Relaxed structures: Hf2CuGa

In Hf2CuGa, every Cu atom was replaced by Li, Zn or Pd. Each began in the structure of Hf2CuGa, and the atoms and the lattice relaxed within its symmetry.

Hf2CuGa (Fm-3m), relaxed in LDA (GPAW):
{"group": "Fm-3m", "cell": {"a": 6.42}, "sites": [["Cu", "4a", 0, 0, 0], ["Ga", "4b", 0, 0, 0.5], ["Hf", "8c", 0.25, 0.25, 0.25]]}

Hf2CuGa (Fm-3m), relaxed in vdW-DF3-opt2 (Quantum ESPRESSO):
{"group": "Fm-3m", "cell": {"a": 6.488}, "sites": [["Cu", "4a", 0, 0, 0], ["Ga", "4b", 0, 0, 0.5], ["Hf", "8c", 0.25, 0.25, 0.25]]}

Hf2LiGa (Fm-3m), relaxed in PBEsol (our DFT code):
{"group": "Fm-3m", "cell": {"a": 6.524}, "sites": [["Ga", "4b", 0, 0, 0.5], ["Hf", "8c", 0.25, 0.25, 0.25], ["Li", "4a", 0, 0, 0]]}

Hf2LiGa (Fm-3m), relaxed in LDA (GPAW):
{"group": "Fm-3m", "cell": {"a": 6.472}, "sites": [["Ga", "4b", 0, 0, 0.5], ["Hf", "8c", 0.25, 0.25, 0.25], ["Li", "4a", 0, 0, 0]]}

Hf2LiGa (Fm-3m), relaxed in vdW-DF3-opt2 (Quantum ESPRESSO):
{"group": "Fm-3m", "cell": {"a": 6.535}, "sites": [["Ga", "4b", 0, 0, 0.5], ["Hf", "8c", 0.25, 0.25, 0.25], ["Li", "4a", 0, 0, 0]]}

Hf2ZnGa (Fm-3m), unstable to distortion according to a learned potential, relaxed in PBEsol (our DFT code):
{"group": "Fm-3m", "cell": {"a": 6.547}, "sites": [["Ga", "4b", 0, 0, 0.5], ["Hf", "8c", 0.25, 0.25, 0.25], ["Zn", "4a", 0, 0, 0]]}

Hf2ZnGa (Fm-3m), unstable to distortion according to a learned potential, relaxed in LDA (GPAW):
{"group": "Fm-3m", "cell": {"a": 6.485}, "sites": [["Ga", "4b", 0, 0, 0.5], ["Hf", "8c", 0.25, 0.25, 0.25], ["Zn", "4a", 0, 0, 0]]}

Hf2ZnGa (Fm-3m), unstable to distortion according to a learned potential, relaxed in vdW-DF3-opt2 (Quantum ESPRESSO):
{"group": "Fm-3m", "cell": {"a": 6.562}, "sites": [["Ga", "4b", 0, 0, 0.5], ["Hf", "8c", 0.25, 0.25, 0.25], ["Zn", "4a", 0, 0, 0]]}

Hf2PdGa (Fm-3m), unstable to distortion according to a learned potential, relaxed in PBEsol (our DFT code):
{"group": "Fm-3m", "cell": {"a": 6.59}, "sites": [["Ga", "4b", 0, 0, 0.5], ["Hf", "8c", 0.25, 0.25, 0.25], ["Pd", "4a", 0, 0, 0]]}

Hf2PdGa (Fm-3m), unstable to distortion according to a learned potential, relaxed in LDA (GPAW):
{"group": "Fm-3m", "cell": {"a": 6.533}, "sites": [["Ga", "4b", 0, 0, 0.5], ["Hf", "8c", 0.25, 0.25, 0.25], ["Pd", "4a", 0, 0, 0]]}

Hf2PdGa (Fm-3m), unstable to distortion according to a learned potential, relaxed in vdW-DF3-opt2 (Quantum ESPRESSO):
{"group": "Fm-3m", "cell": {"a": 6.607}, "sites": [["Ga", "4b", 0, 0, 0.5], ["Hf", "8c", 0.25, 0.25, 0.25], ["Pd", "4a", 0, 0, 0]]}

Hf2LiGa (Fm-3m), held on the lattice of Hf2CuGa, relaxed in r2SCAN (our DFT code):
{"group": "Fm-3m", "cell": {"a": 6.517}, "sites": [["Ga", "4b", 0, 0, 0.5], ["Hf", "8c", 0.25, 0.25, 0.25], ["Li", "4a", 0, 0, 0]]}

Hf2LiGa (Fm-3m), held on the lattice of Hf2CuGa, relaxed in PBEsol (our DFT code):
{"group": "Fm-3m", "cell": {"a": 6.476}, "sites": [["Ga", "4b", 0, 0, 0.5], ["Hf", "8c", 0.25, 0.25, 0.25], ["Li", "4a", 0, 0, 0]]}

Hf2LiGa (Fm-3m), held on the lattice of Hf2CuGa, relaxed in LDA (GPAW):
{"group": "Fm-3m", "cell": {"a": 6.42}, "sites": [["Ga", "4b", 0, 0, 0.5], ["Hf", "8c", 0.25, 0.25, 0.25], ["Li", "4a", 0, 0, 0]]}

Hf2LiGa (Fm-3m), held on the lattice of Hf2CuGa, relaxed in vdW-DF3-opt2 (Quantum ESPRESSO):
{"group": "Fm-3m", "cell": {"a": 6.488}, "sites": [["Ga", "4b", 0, 0, 0.5], ["Hf", "8c", 0.25, 0.25, 0.25], ["Li", "4a", 0, 0, 0]]}
